Relaxed structures: ZnP2O6

A uniaxial stress strained ZnP2O6 along [100]. Positive strain is tensile. The atoms and the rest of the lattice relaxed, so that the only stress is the imposed one.

ZnP2O6 (Cc), relaxed in PBEsol (VASP):
{"group": "Cc", "cell": {"a": 7.68, "b": 7.664, "c": 16.451, "beta": 92.04}, "sites": [["O", "4a", 0.0023, 0.0399, 0.5], ["O", "4a", 0.1022, 0.2616, 0.8883], ["O", "4a", 0.1367, 0.0043, 0.172], ["O", "4a", 0.2235, 0.2895, 0.4758], ["O", "4a", 0.2379, 0.1427, 0.3086], ["O", "4a", 0.2388, 0.4627, 0.6403], ["O", "4a", 0.303, 0.1745, 0.7738], ["O", "4a", 0.3339, 0.4665, 0.8319], ["O", "4a", 0.419, 0.1957, 0.9154], ["O", "4a", 0.4571, 0.0644, 0.2063], ["O", "4a", 0.4691, 0.1672, 0.0654], ["O", "4a", 0.4829, 0.1548, 0.59], ["P", "4a", 0.0401, 0.2305, 0.4887], ["P", "4a", 0.0484, 0.4851, 0.6233], ["P", "4a", 0.2685, 0.0193, 0.2403], ["P", "4a", 0.2778, 0.2867, 0.8539], ["Zn", "4a", 0.3633, 0.3077, 0.3801], ["Zn", "4a", 0.459, 0.4023, 0.597]]}

ZnP2O6 (Cc), -1% uniaxial strain along [100], relaxed in PBEsol (VASP):
{"group": "Cc", "cell": {"a": 7.603, "b": 7.681, "c": 16.48, "beta": 92.11}, "sites": [["O", "4a", 0.0065, 0.0408, 0.4996], ["O", "4a", 0.1014, 0.2636, 0.8886], ["O", "4a", 0.1342, 0.0047, 0.1722], ["O", "4a", 0.2265, 0.2935, 0.4765], ["O", "4a", 0.2351, 0.144, 0.3086], ["O", "4a", 0.2401, 0.4635, 0.6404], ["O", "4a", 0.3022, 0.1724, 0.7744], ["O", "4a", 0.3361, 0.4647, 0.8312], ["O", "4a", 0.4204, 0.1951, 0.9155], ["O", "4a", 0.457, 0.0662, 0.2067], ["O", "4a", 0.4683, 0.1681, 0.0657], ["O", "4a", 0.4798, 0.1532, 0.5906], ["P", "4a", 0.0419, 0.2317, 0.4891], ["P", "4a", 0.0477, 0.4844, 0.6237], ["P", "4a", 0.2667, 0.0205, 0.2406], ["P", "4a", 0.2784, 0.286, 0.8538], ["Zn", "4a", 0.3618, 0.3098, 0.3791], ["Zn", "4a", 0.4595, 0.4006, 0.5951]]}

ZnP2O6 (Cc), +1% uniaxial strain along [100], relaxed in PBEsol (VASP):
{"group": "Cc", "cell": {"a": 7.757, "b": 7.649, "c": 16.414, "beta": 92.03}, "sites": [["O", "4a", 0.1033, 0.2591, 0.8882], ["O", "4a", 0.1392, 0.0053, 0.1718], ["O", "4a", 0.2209, 0.2868, 0.4751], ["O", "4a", 0.2373, 0.4644, 0.6401], ["O", "4a", 0.2413, 0.1417, 0.3088], ["O", "4a", 0.3029, 0.1762, 0.7732], ["O", "4a", 0.3314, 0.4677, 0.8326], ["O", "4a", 0.4181, 0.1957, 0.9152], ["O", "4a", 0.4576, 0.0625, 0.206], ["O", "4a", 0.4703, 0.1658, 0.0651], ["O", "4a", 0.4839, 0.1569, 0.5896], ["O", "4a", 0.4991, 0.4603, 0.0004], ["P", "4a", 0.0389, 0.2301, 0.4883], ["P", "4a", 0.0488, 0.4869, 0.623], ["P", "4a", 0.2704, 0.0185, 0.2401], ["P", "4a", 0.2772, 0.2868, 0.854], ["Zn", "4a", 0.3651, 0.3064, 0.3811], ["Zn", "4a", 0.4577, 0.4045, 0.5988]]}

ZnP2O6 (Cc), +2% uniaxial strain along [100], relaxed in PBEsol (VASP):
{"group": "Cc", "cell": {"a": 7.833, "b": 7.631, "c": 16.37, "beta": 92.04}, "sites": [["O", "4a", 0.1044, 0.257, 0.8882], ["O", "4a", 0.1417, 0.007, 0.1714], ["O", "4a", 0.2183, 0.2841, 0.4744], ["O", "4a", 0.2359, 0.4656, 0.6398], ["O", "4a", 0.2449, 0.1408, 0.3091], ["O", "4a", 0.3023, 0.1779, 0.7726], ["O", "4a", 0.329, 0.4691, 0.8333], ["O", "4a", 0.4173, 0.1959, 0.9149], ["O", "4a", 0.458, 0.0605, 0.2059], ["O", "4a", 0.4713, 0.165, 0.0649], ["O", "4a", 0.4849, 0.1586, 0.589], ["O", "4a", 0.4963, 0.4609, 0.0006], ["P", "4a", 0.0378, 0.2294, 0.4879], ["P", "4a", 0.0491, 0.4882, 0.6227], ["P", "4a", 0.2722, 0.018, 0.2398], ["P", "4a", 0.2764, 0.2871, 0.8542], ["Zn", "4a", 0.3672, 0.3052, 0.3823], ["Zn", "4a", 0.4565, 0.4063, 0.6004]]}

ZnP2O6 (Cc), +2% uniaxial strain along [100], other dimensions held, relaxed in PBEsol (VASP):
{"group": "Cc", "cell": {"a": 7.833, "b": 7.664, "c": 16.45, "beta": 92.08}, "sites": [["O", "4a", 0.1032, 0.2522, 0.8876], ["O", "4a", 0.1415, 0.0043, 0.1721], ["O", "4a", 0.218, 0.2846, 0.4738], ["O", "4a", 0.2365, 0.4664, 0.6395], ["O", "4a", 0.2466, 0.1414, 0.308], ["O", "4a", 0.3044, 0.1771, 0.7733], ["O", "4a", 0.3263, 0.4671, 0.8344], ["O", "4a", 0.4163, 0.1952, 0.9154], ["O", "4a", 0.4583, 0.0588, 0.2049], ["O", "4a", 0.4717, 0.1605, 0.0641], ["O", "4a", 0.4868, 0.1614, 0.5896], ["O", "4a", 0.4956, 0.4574, 0.0019], ["P", "4a", 0.0373, 0.2315, 0.4881], ["P", "4a", 0.0498, 0.4906, 0.6224], ["P", "4a", 0.2732, 0.0171, 0.2397], ["P", "4a", 0.2755, 0.285, 0.8546], ["Zn", "4a", 0.3649, 0.3064, 0.3814], ["Zn", "4a", 0.4577, 0.4083, 0.6006]]}
